BaGeO2S (P4/mmm)

BaGeO2S was derived from BaSnO2S (P4/mmm; itself made from BaSnO3 by substitution) by replacing Sn by Ge.

Method
Structure relaxed by PBE in the program GPAW. Relaxed separately: the machine-learned potential MACE-MPA-0.

Computing times, on virtual CPUs of a shared server
Method | k-points | One run
PBE (GPAW) | 9×9×8 | 2.5 min on 2 CPUs
MACE-MPA-0 | n/a | under 1 s on 1 CPU
One run is the wall time to compute the 5-atom cell from scratch, at fixed geometry with those k-points, plus any analysis of its bands, orbitals and charges, which differs between methods.

A machine-learned potential finds that this structure, once disturbed, distorts and gains at least 468 meV per atom. The density of states is a broadened average over interpolated bands, and can be 20% or more from the value at the Fermi level itself. The orbitals' densities at the program's own Fermi level add up to more than the PBE density of states. Two such values in three are over 10% too low, and some by half. The formation energy's elemental references include the S8 molecule.

Structure
data_BaGeO2S
_symmetry_space_group_name_H-M 'P4/mmm'
_symmetry_Int_Tables_number 123
_cell_length_a 4.161
_cell_length_b 4.161
_cell_length_c 4.732
_cell_angle_alpha 90
_cell_angle_beta 90
_cell_angle_gamma 90
loop_
_atom_site_label
_atom_site_fract_x
_atom_site_fract_y
_atom_site_fract_z
O1 0 0.5 0
S1 0 0 0.5
Ge1 0 0 0
Ba1 0.5 0.5 0.5

Stability
At 0 K, MACE-MPA-0 finds it unstable, with imaginary vibration at the zone centre (down to 296i cm⁻¹).

Properties
Property | PBE | MACE-MPA-0
Formation energy (eV/atom) | −1.381 | −1.543
Volume per atom (Å³) | 16.39 | 16.91
Bulk modulus (GPa) | n/a | 97
Density of states at E_F (states/eV per atom) | 0.28 | n/a

It has no band gap in PBE, and the states at the Fermi level are mainly O p and S p.